Computed properties of CaB2GeO6 (R-3)

The starting structure is a calculated one, made by putting other elements into a structure from the Materials Project or the Crystallography Open Database and relaxing it with the learned potential PET-OMat.

We optimised the atoms and lattice with plane-wave HSE06 in our DFT code, keeping the symmetry. We then ran RPA@r2SCAN (VASP) on the result. For comparison we relaxed it with r2SCAN (our DFT code).

Computing times, on virtual CPUs of a shared AMD EPYC server
Method | k-points | One run
HSE06 (our DFT code) | 6×6×6 | 55 s on 2 CPUs
r2SCAN (our DFT code) | 6×6×6 | 29 s on 1 CPU
TM (VASP) | 6×6×6 | not given
r2SCAN+rVV10 (our DFT code) | 6×6×6 | 75 s on 1 CPU
B3LYP (our DFT code) | 4×4×4 | 53 s on 1 CPU
RPA@r2SCAN (VASP) | n/a | not given
HSE06+BSE (VASP) | 6×6×6 | not given
One run is the wall time to compute the 10-atom cell from scratch, at fixed geometry with those k-points, plus any analysis of its bands, orbitals and charges, which differs between methods. Semilocal runs correct the energies, forces and stresses of B3LYP (our DFT code) for a coarse k-mesh, and a single run's time leaves them out. The time of a method with +BSE in its name includes its semilocal bands and screening, but not the run whose gap it borrows. The RPA's time for a cell covers about twenty starts of its program, on the primitive cell and several k-meshes, which count as one run.

The RPA's numerical error is about 5 meV per atom in a crystal with a clear gap and 15 in one without, or at times three times that, so it doesn't resolve smaller differences.

{"space_group": "R-3 (No. 148, hexagonal axes)", "abc_angstrom": [4.703, 4.703, 15.709], "angles": [90, 90, 120], "sites": [["B", "6c", 0, 0, 0.233], ["O", "18f", 0.048, 0.3125, 0.2372], ["Ca", "3a", 0, 0, 0], ["Ge", "3b", 0, 0, 0.5]]}

Ca has 6 O at 2.38 Å; Ge has 6 O at 1.89 Å; B has 3 O at 1.37 Å.

Property | HSE06 | r2SCAN | RPA@r2SCAN
Band gap (eV) | 6.72 | 5.50 | n/a
Formation energy (eV/atom) | −2.485 | −2.600 | −2.640
Volume per atom (Å³) | 10.03 | 10.00 | n/a
Harmonic-mean electron mass (m_e) | n/a | 1.315 | n/a

In HSE06 the gap is indirect. Local-orbital vdW-DF2 in the program SIESTA disagrees on the volume per atom, giving 10.82 Å³. Excitons were added by the Bethe-Salpeter equation (HSE06+BSE, in VASP), on PBEsol bands moved rigidly to the gap of HSE06. In tests, such excitons' binding energies lay up to 35% above those of published calculations. The ions are held still. In a polar crystal their screening weakens the real binding, at times severalfold if it is well under 1 eV. The equation's k-mesh and limited bands can put its refractive index 5% off, or 10% near the absorption edge. HSE06's gap is often 1 to 3 eV too narrow in a wide-gap crystal, and about 1 eV in a thin film, which puts the excitons too low by as much, and an index up to 15% too high. In HSE06+BSE, the lowest direct exciton's binding energy is 0.95 eV, the lowest bright exciton's energy is 6.08 eV and the mean refractive index at 589 nm is 1.83. The binding energy counts from the smallest direct gap, and that exciton is dark or weak.

At 0 K, HSE06 finds no imaginary vibration at the zone centre.